Relaxed structures: ScHfIr2

In ScHfIr2, one Ir atom in 16 was replaced by Fe or Ag. All runs used one cell of 32 atoms, in which the atoms and the lattice relaxed.

ScHfIr2 (P4/mmm), relaxed in r2SCAN:
{"group": "P4/mmm", "cell": {"a": 3.131, "c": 6.952}, "sites": [["Hf", "1b", 0, 0, 0.5], ["Ir", "2h", 0.5, 0.5, 0.2541], ["Sc", "1a", 0, 0, 0]]}

ScHfIr2 (P4/mmm), relaxed in PBEsol:
{"group": "P4/mmm", "cell": {"a": 3.11, "c": 6.896}, "sites": [["Hf", "1b", 0, 0, 0.5], ["Ir", "2h", 0.5, 0.5, 0.2518], ["Sc", "1a", 0, 0, 0]]}

ScHfIr2 (P4/mmm), relaxed in r2SCAN+rVV10:
{"group": "P4/mmm", "cell": {"a": 3.12, "c": 6.93}, "sites": [["Hf", "1b", 0, 0, 0.5], ["Ir", "2h", 0.5, 0.5, 0.2535], ["Sc", "1a", 0, 0, 0]]}

ScHfIr2 (P4/mmm), relaxed in HSE06:
{"group": "P4/mmm", "cell": {"a": 3.122, "c": 6.991}, "sites": [["Hf", "1b", 0, 0, 0.5], ["Ir", "2h", 0.5, 0.5, 0.2547], ["Sc", "1a", 0, 0, 0]]}

ScHfIr2 (P4/mmm), relaxed in HSEsol:
{"group": "P4/mmm", "cell": {"a": 3.097, "c": 6.939}, "sites": [["Hf", "1b", 0, 0, 0.5], ["Ir", "2h", 0.5, 0.5, 0.2539], ["Sc", "1a", 0, 0, 0]]}

Fe substituting for Ir in ScHfIr2 (P4/mmm), 1 in 16, relaxed in r2SCAN:
{"group": "I4mm", "cell": {"a": 8.867, "c": 13.807}, "sites": [["Fe", "2a", 0, 0, 0.1322], ["Hf", "8d", 0, 0.2486, 0.2473], ["Hf", "8d", 0, 0.2503, 0.751], ["Ir", "2a", 0, 0, 0.3678], ["Ir", "2a", 0, 0, 0.6285], ["Ir", "2a", 0, 0, 0.8758], ["Ir", "4b", 0, 0.5, 0.1258], ["Ir", "4b", 0, 0.5, 0.3737], ["Ir", "8c", 0.2498, 0.2498, 0.627], ["Ir", "8c", 0.2499, 0.2499, 0.8728], ["Sc", "8d", 0, 0.248, 0.0021], ["Sc", "8d", 0, 0.2488, 0.499]]}

Fe substituting for Ir in ScHfIr2 (P4/mmm), 1 in 16, relaxed in PBEsol:
{"group": "I4mm", "cell": {"a": 8.811, "c": 13.671}, "sites": [["Fe", "2a", 0, 0, 0.1331], ["Hf", "8d", 0, 0.2481, 0.2476], ["Hf", "8d", 0, 0.2506, 0.7505], ["Ir", "2a", 0, 0, 0.3712], ["Ir", "2a", 0, 0, 0.6265], ["Ir", "2a", 0, 0, 0.8752], ["Ir", "4b", 0, 0.5, 0.1246], ["Ir", "4b", 0, 0.5, 0.3747], ["Ir", "8c", 0.2497, 0.2497, 0.6257], ["Ir", "8c", 0.2497, 0.2497, 0.8739], ["Sc", "8d", 0, 0.2471, 0.0022], ["Sc", "8d", 0, 0.2498, 0.499]]}

Fe substituting for Ir in ScHfIr2 (P4/mmm), 1 in 16, relaxed in r2SCAN+rVV10:
{"group": "I4mm", "cell": {"a": 8.836, "c": 13.756}, "sites": [["Fe", "2a", 0, 0, 0.1321], ["Hf", "8d", 0, 0.2486, 0.2473], ["Hf", "8d", 0, 0.2504, 0.7509], ["Ir", "2a", 0, 0, 0.3684], ["Ir", "2a", 0, 0, 0.6281], ["Ir", "2a", 0, 0, 0.8757], ["Ir", "4b", 0, 0.5, 0.1255], ["Ir", "4b", 0, 0.5, 0.374], ["Ir", "8c", 0.2498, 0.2498, 0.6267], ["Ir", "8c", 0.2499, 0.2499, 0.8731], ["Sc", "8d", 0, 0.2478, 0.0021], ["Sc", "8d", 0, 0.2489, 0.499]]}

Fe substituting for Ir in ScHfIr2 (P4/mmm), 1 in 16, relaxed in HSE06:
{"group": "I4mm", "cell": {"a": 8.857, "c": 13.834}, "sites": [["Fe", "2a", 0, 0, 0.1275], ["Hf", "8d", 0, 0.2499, 0.2465], ["Hf", "8d", 0, 0.2511, 0.7522], ["Ir", "2a", 0, 0, 0.3604], ["Ir", "2a", 0, 0, 0.6345], ["Ir", "2a", 0, 0, 0.877], ["Ir", "4b", 0, 0.5, 0.1246], ["Ir", "4b", 0, 0.5, 0.3752], ["Ir", "8c", 0.2494, 0.2494, 0.6275], ["Ir", "8c", 0.2498, 0.2498, 0.3729], ["Sc", "8d", 0, 0.2446, 0.4993], ["Sc", "8d", 0, 0.2493, 0.0019]]}

Fe substituting for Ir in ScHfIr2 (P4/mmm), 1 in 16, relaxed in HSEsol:
{"group": "I4mm", "cell": {"a": 8.783, "c": 13.742}, "sites": [["Fe", "2a", 0, 0, 0.1279], ["Hf", "8d", 0, 0.2497, 0.2463], ["Hf", "8d", 0, 0.2513, 0.7522], ["Ir", "2a", 0, 0, 0.3616], ["Ir", "2a", 0, 0, 0.6339], ["Ir", "2a", 0, 0, 0.8769], ["Ir", "4b", 0, 0.5, 0.1242], ["Ir", "4b", 0, 0.5, 0.3756], ["Ir", "8c", 0.2493, 0.2493, 0.6271], ["Ir", "8c", 0.2497, 0.2497, 0.3732], ["Sc", "8d", 0, 0.2449, 0.4992], ["Sc", "8d", 0, 0.2489, 0.002]]}

Ag substituting for Ir in ScHfIr2 (P4/mmm), 1 in 16, relaxed in r2SCAN:
{"group": "I4mm", "cell": {"a": 8.988, "c": 13.638}, "sites": [["Ag", "2a", 0, 0, 0.1127], ["Hf", "8d", 0, 0.2494, 0.7497], ["Hf", "8d", 0, 0.2496, 0.2512], ["Ir", "2a", 0, 0, 0.3738], ["Ir", "2a", 0, 0, 0.6264], ["Ir", "2a", 0, 0, 0.8739], ["Ir", "4b", 0, 0.5, 0.1292], ["Ir", "4b", 0, 0.5, 0.3696], ["Ir", "8c", 0.2498, 0.2498, 0.6296], ["Ir", "8c", 0.2498, 0.2498, 0.8739], ["Sc", "8d", 0, 0.2501, 0.5015], ["Sc", "8d", 0, 0.2567, 0.9979]]}

Ag substituting for Ir in ScHfIr2 (P4/mmm), 1 in 16, relaxed in PBEsol:
{"group": "I4mm", "cell": {"a": 8.915, "c": 13.561}, "sites": [["Ag", "2a", 0, 0, 0.1142], ["Hf", "8d", 0, 0.2496, 0.7495], ["Hf", "8d", 0, 0.2501, 0.2514], ["Ir", "2a", 0, 0, 0.3748], ["Ir", "2a", 0, 0, 0.6259], ["Ir", "2a", 0, 0, 0.8743], ["Ir", "4b", 0, 0.5, 0.1278], ["Ir", "4b", 0, 0.5, 0.3717], ["Ir", "8c", 0.2498, 0.2498, 0.8746], ["Ir", "8c", 0.25, 0.25, 0.6281], ["Sc", "8d", 0, 0.2499, 0.5014], ["Sc", "8d", 0, 0.2559, 0.998]]}

Ag substituting for Ir in ScHfIr2 (P4/mmm), 1 in 16, relaxed in r2SCAN+rVV10:
{"group": "I4mm", "cell": {"a": 8.948, "c": 13.61}, "sites": [["Ag", "2a", 0, 0, 0.1134], ["Hf", "8d", 0, 0.2495, 0.7497], ["Hf", "8d", 0, 0.2497, 0.2511], ["Ir", "2a", 0, 0, 0.374], ["Ir", "2a", 0, 0, 0.6265], ["Ir", "2a", 0, 0, 0.8741], ["Ir", "4b", 0, 0.5, 0.1286], ["Ir", "4b", 0, 0.5, 0.3706], ["Ir", "8c", 0.2498, 0.2498, 0.629], ["Ir", "8c", 0.2498, 0.2498, 0.8741], ["Sc", "8d", 0, 0.25, 0.5014], ["Sc", "8d", 0, 0.2562, 0.9981]]}

Ag substituting for Ir in ScHfIr2 (P4/mmm), 1 in 16, relaxed in HSE06:
{"group": "I4mm", "cell": {"a": 8.916, "c": 13.843}, "sites": [["Ag", "2a", 0, 0, 0.112], ["Hf", "8d", 0, 0.2493, 0.2507], ["Hf", "8d", 0, 0.2494, 0.7498], ["Ir", "2a", 0, 0, 0.374], ["Ir", "2a", 0, 0, 0.6264], ["Ir", "2a", 0, 0, 0.8741], ["Ir", "4b", 0, 0.5, 0.1297], ["Ir", "4b", 0, 0.5, 0.3702], ["Ir", "8c", 0.2489, 0.2489, 0.63], ["Ir", "8c", 0.25, 0.25, 0.8735], ["Sc", "8d", 0, 0.25, 0.5015], ["Sc", "8d", 0, 0.257, 0.9979]]}

Ag substituting for Ir in ScHfIr2 (P4/mmm), 1 in 16, relaxed in HSEsol:
{"group": "I4mm", "cell": {"a": 8.837, "c": 13.764}, "sites": [["Ag", "2a", 0, 0, 0.1122], ["Hf", "8d", 0, 0.2492, 0.2507], ["Hf", "8d", 0, 0.2494, 0.7498], ["Ir", "2a", 0, 0, 0.3742], ["Ir", "2a", 0, 0, 0.6262], ["Ir", "2a", 0, 0, 0.8746], ["Ir", "4b", 0, 0.5, 0.1292], ["Ir", "4b", 0, 0.5, 0.3709], ["Ir", "8c", 0.2489, 0.2489, 0.6295], ["Ir", "8c", 0.25, 0.25, 0.8737], ["Sc", "8d", 0, 0.2499, 0.5015], ["Sc", "8d", 0, 0.2567, 0.9981]]}
